Relaxed structures: LaTl3

In LaTl3, one Tl atom in 24 was replaced by Cd or Hg. All runs used one cell of 32 atoms, in which the atoms and the lattice relaxed.

LaTl3 (Pm-3m), relaxed in r2SCAN (VASP):
{"group": "Pm-3m", "cell": {"a": 4.864}, "sites": [["La", "1a", 0, 0, 0], ["Tl", "3c", 0, 0.5, 0.5]]}

Cd substituting for Tl in LaTl3 (Pm-3m), 1 in 24, relaxed in r2SCAN (VASP):
{"group": "P4/mmm", "cell": {"a": 9.732, "c": 9.685}, "sites": [["Cd", "1a", 0, 0, 0], ["La", "4j", 0.2513, 0.2513, 0], ["La", "4k", 0.2491, 0.2491, 0.5], ["Tl", "1b", 0, 0, 0.5], ["Tl", "1c", 0.5, 0.5, 0], ["Tl", "1d", 0.5, 0.5, 0.5], ["Tl", "2e", 0, 0.5, 0.5], ["Tl", "2f", 0, 0.5, 0], ["Tl", "8s", 0, 0.246, 0.2463], ["Tl", "8t", 0.2489, 0.5, 0.2506]]}

Cd substituting for Tl in LaTl3 (Pm-3m), 1 in 24, relaxed in PBE (VASP):
{"group": "P4/mmm", "cell": {"a": 9.81, "c": 9.766}, "sites": [["Cd", "1a", 0, 0, 0], ["La", "4j", 0.2512, 0.2512, 0], ["La", "4k", 0.2489, 0.2489, 0.5], ["Tl", "1b", 0, 0, 0.5], ["Tl", "1c", 0.5, 0.5, 0], ["Tl", "1d", 0.5, 0.5, 0.5], ["Tl", "2e", 0, 0.5, 0.5], ["Tl", "2f", 0, 0.5, 0], ["Tl", "8s", 0, 0.2464, 0.2465], ["Tl", "8t", 0.2488, 0.5, 0.2507]]}

Hg substituting for Tl in LaTl3 (Pm-3m), 1 in 24, relaxed in r2SCAN (VASP):
{"group": "P4/mmm", "cell": {"a": 9.722, "c": 9.71}, "sites": [["Hg", "1a", 0, 0, 0], ["La", "4j", 0.2497, 0.2497, 0], ["La", "4k", 0.2494, 0.2494, 0.5], ["Tl", "1b", 0, 0, 0.5], ["Tl", "1c", 0.5, 0.5, 0], ["Tl", "1d", 0.5, 0.5, 0.5], ["Tl", "2e", 0, 0.5, 0.5], ["Tl", "2f", 0, 0.5, 0], ["Tl", "8s", 0, 0.2477, 0.2484], ["Tl", "8t", 0.2489, 0.5, 0.2501]]}

Hg substituting for Tl in LaTl3 (Pm-3m), 1 in 24, relaxed in PBE (VASP):
{"group": "P4/mmm", "cell": {"a": 9.798, "c": 9.794}, "sites": [["Hg", "1a", 0, 0, 0], ["La", "4j", 0.2494, 0.2494, 0], ["La", "4k", 0.2494, 0.2494, 0.5], ["Tl", "1b", 0, 0, 0.5], ["Tl", "1c", 0.5, 0.5, 0], ["Tl", "1d", 0.5, 0.5, 0.5], ["Tl", "2e", 0, 0.5, 0.5], ["Tl", "2f", 0, 0.5, 0], ["Tl", "8s", 0, 0.2479, 0.2484], ["Tl", "8t", 0.249, 0.5, 0.25]]}
